Relaxed structures: SnSiO4

Biaxial strain was applied to SnSiO4 in the (001) plane. Positive strain is tensile. Indices refer to the conventional cell of the ordered crystal (C2). The atoms and the rest of the lattice relaxed, so that the only stress is the imposed one.

SnSiO4 (C2), unstable to distortion according to a learned potential, relaxed in PBE (VASP):
{"group": "C2", "cell": {"a": 5.32, "b": 9.429, "c": 9.003, "beta": 90.9}, "sites": [["O", "2a", 0, 0.6494, 0], ["O", "2b", 0, 0.3655, 0.5], ["O", "4c", 0.1386, 0.6918, 0.2839], ["O", "4c", 0.1934, 0.2897, 0.1713], ["O", "4c", 0.235, 0.5146, 0.7788], ["Si", "4c", 0.0985, 0.6617, 0.8309], ["Sn", "4c", 0.0955, 0.3349, 0.7056]]}

SnSiO4 (C2), -1% biaxial strain in the (001) plane, relaxed in PBE (VASP):
{"group": "C2", "cell": {"a": 5.266, "b": 9.335, "c": 9.034, "beta": 90.98}, "sites": [["O", "2a", 0, 0.6485, 0], ["O", "2b", 0, 0.3673, 0.5], ["O", "4c", 0.1397, 0.688, 0.2839], ["O", "4c", 0.1951, 0.2931, 0.171], ["O", "4c", 0.2431, 0.5144, 0.7798], ["Si", "4c", 0.0999, 0.6614, 0.8317], ["Sn", "4c", 0.0963, 0.3352, 0.7048]]}

SnSiO4 (C2), -2% biaxial strain in the (001) plane, relaxed in PBE (VASP):
{"group": "C2", "cell": {"a": 5.213, "b": 9.24, "c": 9.074, "beta": 91.12}, "sites": [["O", "2a", 0, 0.6477, 0], ["O", "2b", 0, 0.3695, 0.5], ["O", "4c", 0.1424, 0.6841, 0.2834], ["O", "4c", 0.198, 0.2966, 0.1712], ["O", "4c", 0.2499, 0.5143, 0.7809], ["Si", "4c", 0.1003, 0.6611, 0.8325], ["Sn", "4c", 0.0959, 0.3354, 0.704]]}

SnSiO4 (C2), -3% biaxial strain in the (001) plane, relaxed in PBE (VASP):
{"group": "C2", "cell": {"a": 5.16, "b": 9.146, "c": 9.118, "beta": 91.29}, "sites": [["O", "2a", 0, 0.6472, 0], ["O", "2b", 0, 0.3716, 0.5], ["O", "4c", 0.145, 0.6803, 0.2829], ["O", "4c", 0.2008, 0.2999, 0.1714], ["O", "4c", 0.2438, 0.014, 0.2178], ["Si", "4c", 0.1005, 0.6608, 0.8334], ["Sn", "4c", 0.0952, 0.3356, 0.7032]]}

SnSiO4 (C2), -3% biaxial strain in the (001) plane, other dimensions held, relaxed in PBE (VASP):
{"group": "C2", "cell": {"a": 5.16, "b": 9.146, "c": 9.003, "beta": 90.87}, "sites": [["O", "2a", 0, 0.6451, 0], ["O", "2b", 0, 0.371, 0.5], ["O", "4c", 0.1307, 0.6825, 0.287], ["O", "4c", 0.1894, 0.2989, 0.1669], ["O", "4c", 0.2336, 0.0144, 0.219], ["Si", "4c", 0.1094, 0.6608, 0.833], ["Sn", "4c", 0.1047, 0.3354, 0.7037]]}
